Computed properties of InCoCu2Sn8 (I4/mmm)

InCoCu2Sn8 was derived from AuCuSn4 (P4/mmm) by replacing 50% of the Au by Ni in an ordered pattern, then replacing Ni by In, then replacing Au by Co.

How was it computed?
The geometry is from r2SCAN (500 eV cutoff) under symmetry constraints. Values from the hybrid HSE12s and PBEsol follow a separate relaxation.

Computing times, on virtual CPUs of a shared AMD EPYC server
Method | k-points | One run
r2SCAN | 6×6×6 | 2.7 min on 1 CPU
PBEsol | 6×6×6 | 84 s on 1 CPU
r2SCAN+rVV10 | 6×6×6 | 98 s on 1 CPU
HSE12s | 6×6×6 | 2.5 min on 12 CPUs
One run is the wall time to compute the 12-atom cell from scratch, at fixed geometry with those k-points, plus any analysis of its bands, orbitals and charges, which differs between methods.

The properties listed below are for a state with no moment on Co. HSE12s tends to make a metal's bands too wide and its moments too large, so a GGA is often nearer to measurement. HSE12s is a refit of the screened hybrid HSE06, with more exact exchange of half the range. The density of states is a broadened average over interpolated bands, and can be 20% or more from the value at the Fermi level itself.

What does the calculation predict?
Property | Method and value
Formation energy (eV/atom) | r2SCAN gives 0.145, PBEsol gives 0.027
Volume per atom (Å³) | r2SCAN gives 23.42, HSE12s gives 23.53, PBEsol gives 22.97
Density of states within 0.4 eV of E_F (states/eV per atom) | r2SCAN gives 0.51, HSE12s gives 0.45, PBEsol gives 0.54
Highest phonon at Γ (cm⁻¹) | r2SCAN gives 162, PBEsol gives 164

It has no band gap in r2SCAN. It has none in HSE12s either.

What is known of its stability?
At 0 K, r2SCAN finds no imaginary vibration at the zone centre. In r2SCAN it is unstable against its elements.

Where are the atoms?
The crystal is tetragonal (I4/mmm). Its primitive cell in fractional coordinates:
a, b, c = 6.652, 6.652, 7.903 Å; α, β, γ = 114.89°, 114.89°, 90°
Cu 0 0 0
Cu 0.5 0.5 0
Sn 0.3913 0.8913 0.2443
Sn 0.8531 0.3531 0.2443
Sn 0.6469 0.1469 0.7557
Sn 0.1087 0.6087 0.7557
Sn 0.8531 0.8913 0.2443
Sn 0.3913 0.3531 0.2443
Sn 0.1087 0.1469 0.7557
Sn 0.6469 0.6087 0.7557
In 0.25 0.75 0.5
Co 0.75 0.25 0.5